Relaxed structures: NbW2CN2

One point defect at a time was put into NbW2CN2: N vacancy; W vacancy. The perfect cell has 24 atoms. Its lattice was held, and the atoms relaxed.

A neutral N vacancy in NbW2CN2 (P-6m2), 24-atom cell, relaxed in LDA (VASP):
{"group": "P3m1", "cell": {"a": 5.775, "c": 8.471}, "sites": [["C", "1a", 0, 0, 0.9962], ["C", "3d", 0.0003, 0.5002, 0.0012], ["N", "1a", 0, 0, 0.3301], ["N", "3d", 0.5002, 0.0003, 0.3265], ["N", "3d", 0.5008, 0.0016, 0.6729], ["Nb", "1c", "2/3", "1/3", 0.5008], ["Nb", "3d", 0.167, 0.3339, 0.5006], ["W", "1c", "2/3", "1/3", 0.1644], ["W", "1c", "2/3", "1/3", 0.8358], ["W", "3d", 0.1664, 0.3328, 0.1644], ["W", "3d", 0.1673, 0.3347, 0.8347]]}

A neutral W vacancy in NbW2CN2 (P-6m2), 24-atom cell, relaxed in LDA (VASP):
{"group": "P3m1", "cell": {"a": 5.775, "c": 8.471}, "sites": [["C", "1c", "2/3", "1/3", 0.9972], ["C", "3d", 0.1655, 0.331, 0.0035], ["N", "1c", "2/3", "1/3", 0.3278], ["N", "1c", "2/3", "1/3", 0.6767], ["N", "3d", 0.1607, 0.3213, 0.6648], ["N", "3d", 0.1671, 0.3342, 0.3275], ["Nb", "1b", "1/3", "2/3", 0.5132], ["Nb", "3d", 0.3296, 0.1648, 0.5008], ["W", "1b", "1/3", "2/3", 0.1604], ["W", "3d", 0.3293, 0.1646, 0.8358], ["W", "3d", 0.3295, 0.1647, 0.1642]]}
